Relaxed structures: WMoS4

In WMoS4, a fraction x of the W atoms was replaced by Nb. Every composition used one cell of 12 atoms with 2 of these sites, and the atoms and the lattice relaxed.

NbWMo2S8 (Pmm2), relaxed in PBE+D3(BJ) (VASP):
{"group": "Pmm2", "cell": {"a": 3.191, "b": 11.928, "c": 5.532}, "sites": [["Mo", "1c", 0.5, 0, 0.3323], ["Mo", "1d", 0.5, 0.5, 0.6646], ["Nb", "1b", 0, 0.5, 0.1697], ["S", "2g", 0, 0.1302, 0.1664], ["S", "2g", 0, 0.3697, 0.8288], ["S", "2h", 0.5, 0.1302, 0.6667], ["S", "2h", 0.5, 0.3672, 0.3377], ["W", "1a", 0, 0, 0.8342]]}
